Computed properties of Ti8Fe6CoIr (I4/mmm)

This crystal was derived from Ti4Fe3Rh (P4/mmm) by replacing 50% of the Rh by Ir in an ordered pattern, then replacing Rh by Co.

How was it computed?
r2SCAN: meta-GGA DFT, gave the structure
PBEsol: plane-wave DFT, relaxed for itself
PET-OMat-S: machine-learned potential, relaxed for itself

Computing times, on virtual CPUs of a shared AMD EPYC server
Method | k-points | One run
r2SCAN | 7×7×7 | 3 min on 4 CPUs
PBEsol | 7×7×7 | 2.2 min on 2 CPUs
r2SCAN+rVV10 | 7×7×7 | 2.6 min on 2 CPUs
PET-OMat-S | n/a | under 1 s on 1 CPU
One run is the wall time to compute the 16-atom cell from scratch, at fixed geometry with those k-points, plus any analysis of its bands, orbitals and charges, which differs between methods.

r2SCAN tends to overstate a metal's moments. The density of states is a broadened average over interpolated bands, and can be 20% or more from the value at the Fermi level itself. The spins were started parallel, and another order may lie lower.

What does the calculation predict?
Property | Method and value
Formation energy (eV/atom) | PBEsol gives −0.516, PET-OMat-S gives −0.479
Spin moment per atom (μB) | PBEsol gives 0.09
Volume per atom (Å³) | PBEsol gives 12.76, PET-OMat-S gives 13.28
Bulk modulus (GPa) | PBEsol gives 209, PET-OMat-S gives 180
Density of states within 0.4 eV of E_F (states/eV per atom) | PBEsol gives 0.69
Shear modulus (GPa) | PBEsol gives 90, PET-OMat-S gives 79

The hybrid HSE06 in a DFT program has no result, as its electronic state failed the program's own checks. The hybrid HISS in a DFT program has no result, as its electronic state failed the program's own checks.

What is known of its stability?
At 0 K, PBEsol finds no imaginary vibration at the zone centre.

Where are the atoms?
data_Ti8Fe6CoIr
_symmetry_space_group_name_H-M 'I4/mmm'
_symmetry_Int_Tables_number 139
_cell_length_a 4.222
_cell_length_b 4.222
_cell_length_c 23.953
_cell_angle_alpha 90
_cell_angle_beta 90
_cell_angle_gamma 90
loop_
_atom_site_label
_atom_site_fract_x
_atom_site_fract_y
_atom_site_fract_z
Ti1 0 0.5 0.1887
Ti2 0 0.5 0.0661
Fe1 0 0 0.2502
Fe2 0 0 0.3743
Fe3 0 0 0.1256
Ir1 0 0 0.5
Co1 0 0 0